Relaxed structures: As2O3

In a sheet of As2O3, one As atom in 8 (site 2 of 2) was replaced by Si or Ge. All runs used one cell of 20 atoms, in which the atoms and the in-plane lattice relaxed.

A sheet of As2O3, relaxed in HSE06:
20
Lattice="4.6542 8.301 0 -9.3084 0 0 0 0 15.2463" pbc="T T F"
As -6.864 0.375 6.577
As -2.21 0.375 6.577
O -6.86 2.135 6.7
O -2.206 2.135 6.7
O -5.175 0.026 7.038
O -0.52 0.026 7.038
As -4.42 5.103 7.108
As 0.234 5.103 7.108
O -2.708 4.643 7.293
O 1.947 4.643 7.293
O -5.035 3.658 7.954
O -0.38 3.658 7.954
As -6.747 3.198 8.139
As -2.093 3.198 8.139
O -2.848 8.275 8.209
O 1.807 8.275 8.209
O -4.533 6.166 8.546
O 0.121 6.166 8.546
As -4.537 7.926 8.67
As 0.117 7.926 8.67

A sheet of As2O3, relaxed in r2SCAN:
20
Lattice="4.6238 8.1385 0 -9.2476 0 0 0 0 15.2463" pbc="T T F"
As -6.814 0.333 6.559
As -2.19 0.333 6.559
O -6.888 2.099 6.662
O -2.264 2.099 6.662
O -5.104 0.077 7.035
O -0.481 0.077 7.035
As -4.388 5.023 7.11
As 0.236 5.023 7.11
O -2.662 4.604 7.332
O 1.962 4.604 7.332
O -4.974 3.534 7.914
O -0.35 3.534 7.914
As -6.7 3.116 8.137
As -2.076 3.116 8.137
O -2.792 8.062 8.212
O 1.831 8.062 8.212
O -4.576 6.039 8.584
O 0.048 6.039 8.584
As -4.502 7.805 8.687
As 0.122 7.805 8.687

A sheet of As2O3, relaxed in r2SCAN+D3(BJ):
20
Lattice="4.599 8.066 0 -9.1981 0 0 0 0 15.2463" pbc="T T F"
As -6.777 0.317 6.553
As -2.178 0.317 6.553
O -6.868 2.081 6.649
O -2.269 2.081 6.649
O -5.065 0.086 7.033
O -0.466 0.086 7.033
As -4.368 4.986 7.113
As 0.231 4.986 7.113
O -2.639 4.58 7.34
O 1.96 4.58 7.34
O -4.938 3.486 7.906
O -0.339 3.486 7.906
As -6.667 3.08 8.133
As -2.068 3.08 8.133
O -2.766 7.98 8.213
O 1.833 7.98 8.213
O -4.569 5.985 8.598
O 0.03 5.985 8.598
As -4.478 7.749 8.693
As 0.121 7.749 8.693

Si substituting for As (site 2 of 2) in a sheet of As2O3, 1 in 8, spin-polarized, relaxed in HSE06:
20
Lattice="4.6797 8.294 0 -9.3898 0.017 0 0 0 15.2463" pbc="T T F"
As -2.239 0.366 6.524
As -6.923 0.453 6.514
O -2.206 2.123 6.679
O -6.919 2.212 6.711
O -5.236 0.098 6.979
O 4.122 8.265 6.977
As -4.472 5.086 7.093
O -2.761 4.63 7.222
Si 0.36 5.016 7.448
O 1.954 4.632 7.577
O -0.433 3.666 7.933
O -5.044 3.649 7.995
As -2.142 3.208 8.099
O 1.778 8.246 8.147
O -2.905 8.3 8.123
As -6.729 3.147 8.223
O -4.541 6.173 8.517
O 0.003 6.225 8.496
As -4.586 7.935 8.602
As 0.077 7.985 8.604

Si substituting for As (site 2 of 2) in a sheet of As2O3, 1 in 8, spin-polarized, relaxed in PBEsol:
20
Lattice="4.5976 8.1955 0 -9.2264 0.0175 0 0 0 15.2463" pbc="T T F"
As -2.214 0.326 6.498
As -6.817 0.414 6.487
O -2.199 2.104 6.595
O -6.834 2.196 6.63
O -5.093 0.09 6.927
O 4.103 8.158 6.932
As -4.428 5.052 7.129
O -2.684 4.624 7.221
Si 0.329 4.988 7.472
O 1.948 4.629 7.559
O -0.39 3.577 7.948
O -4.928 3.555 8.018
As -2.132 3.139 8.077
As -6.65 3.081 8.196
O 1.797 8.144 8.183
O -2.8 8.199 8.159
O -4.501 6.098 8.608
O -0.043 6.152 8.588
As -4.522 7.878 8.62
As 0.058 7.932 8.616

Si substituting for As (site 2 of 2) in a sheet of As2O3, 1 in 8, spin-polarized, relaxed in r2SCAN:
20
Lattice="4.6477 8.1321 0 -9.3232 0.0153 0 0 0 15.2463" pbc="T T F"
As -2.212 0.331 6.504
As -6.862 0.4 6.493
O -2.27 2.095 6.64
O -6.936 2.166 6.678
O -0.507 0.037 6.973
O -5.155 0.133 6.97
As -4.448 5.007 7.102
O -2.721 4.601 7.27
Si 0.358 4.936 7.455
O 1.96 4.581 7.601
O -0.406 3.549 7.89
O -4.989 3.525 7.963
As -2.128 3.132 8.1
O 1.81 8.032 8.148
O -2.836 8.066 8.122
As -6.688 3.06 8.216
O -0.053 6.101 8.54
O -4.596 6.051 8.562
As -4.542 7.819 8.619
As 0.093 7.864 8.618

Si substituting for As (site 2 of 2) in a sheet of As2O3, 1 in 8, spin-polarized, relaxed in r2SCAN+D3(BJ):
20
Lattice="4.6228 8.0597 0 -9.2738 0.0155 0 0 0 15.2463" pbc="T T F"
As -2.198 0.316 6.502
As -6.824 0.376 6.489
O -2.28 2.079 6.626
O -6.915 2.141 6.662
O -5.114 0.134 6.969
O -0.489 0.054 6.978
As -4.43 4.974 7.104
O -2.7 4.58 7.277
Si 0.351 4.902 7.457
O 1.956 4.553 7.592
O -4.957 3.479 7.949
O -0.397 3.503 7.88
As -2.122 3.099 8.096
O -2.807 7.98 8.128
As -6.659 3.025 8.205
O 1.813 7.952 8.154
O -4.595 5.998 8.577
O -0.063 6.046 8.563
As -4.515 7.764 8.63
As 0.095 7.808 8.626

Ge substituting for As (site 2 of 2) in a sheet of As2O3, 1 in 8, spin-polarized, relaxed in HSE06:
20
Lattice="4.6978 8.3205 0 -9.3876 -0.0042 0 0 0 15.2463" pbc="T T F"
As -2.247 0.367 6.461
As -6.943 0.485 6.458
O -2.177 2.116 6.692
O -6.871 2.236 6.694
O -5.272 0.032 6.895
O 4.119 8.235 6.902
As -4.381 5.072 7.123
O -2.676 4.602 7.354
Ge 0.28 5.04 7.43
O 2.028 4.689 7.574
O -4.998 3.65 8.014
O -7.61 0.027 8.06
O -0.421 3.554 8.124
O 1.772 8.221 8.058
As -2.136 3.116 8.182
As -6.699 3.171 8.217
O -4.495 6.194 8.511
As -4.587 7.956 8.542
O -0.069 6.325 8.62
As 0.064 8.072 8.553

Ge substituting for As (site 2 of 2) in a sheet of As2O3, 1 in 8, spin-polarized, relaxed in PBEsol:
20
Lattice="4.6096 8.2218 0 -9.2023 -0.0094 0 0 0 15.2463" pbc="T T F"
As -2.221 0.328 6.426
As -6.821 0.451 6.42
O -2.172 2.101 6.615
O -6.759 2.225 6.612
O -5.114 0.014 6.834
O 4.097 8.127 6.843
As -4.323 5.03 7.177
O -2.581 4.587 7.391
Ge 0.239 5.008 7.431
O 2.019 4.688 7.574
O -7.404 0.022 8.085
O -0.362 3.454 8.133
O -4.87 3.555 8.067
O 1.795 8.1 8.084
As -2.103 3.034 8.171
As -6.611 3.1 8.197
As -4.511 7.906 8.548
O -4.448 6.127 8.61
As 0.049 8.007 8.553
O -0.121 6.255 8.693

Ge substituting for As (site 2 of 2) in a sheet of As2O3, 1 in 8, spin-polarized, relaxed in r2SCAN:
20
Lattice="4.6658 8.1489 0 -9.3211 -0.0055 0 0 0 15.2463" pbc="T T F"
As -2.224 0.339 6.424
As -6.887 0.444 6.421
O -2.241 2.095 6.661
O -6.884 2.202 6.663
O -5.192 0.058 6.861
O 4.135 8.119 6.876
As -4.354 4.979 7.154
O -2.635 4.561 7.441
Ge 0.28 4.952 7.428
O 2.036 4.637 7.626
O -4.945 3.52 8.016
O 1.8 7.979 8.032
O -2.844 8.101 8.04
O -0.384 3.43 8.097
As -2.112 3.027 8.2
As -6.664 3.077 8.225
As -4.546 7.842 8.543
As 0.081 7.941 8.543
O -4.555 6.074 8.565
O -0.127 6.199 8.65

Ge substituting for As (site 2 of 2) in a sheet of As2O3, 1 in 8, spin-polarized, relaxed in r2SCAN+D3(BJ):
20
Lattice="4.6398 8.0795 0 -9.2708 -0.0047 0 0 0 15.2463" pbc="T T F"
As -2.21 0.327 6.42
As -6.847 0.421 6.416
O -6.861 2.179 6.646
O -2.251 2.083 6.65
O -5.149 0.055 6.86
O 4.127 8.067 6.878
As -4.335 4.948 7.158
Ge 0.27 4.92 7.429
O -2.615 4.541 7.454
O 2.028 4.609 7.615
O -4.916 3.477 8.005
O 1.803 7.901 8.036
O -2.815 8.018 8.044
O -0.376 3.387 8.09
As -6.637 3.045 8.213
As -2.105 2.995 8.199
As 0.085 7.886 8.549
O -4.554 6.024 8.58
As -4.519 7.792 8.551
O -0.133 6.148 8.672
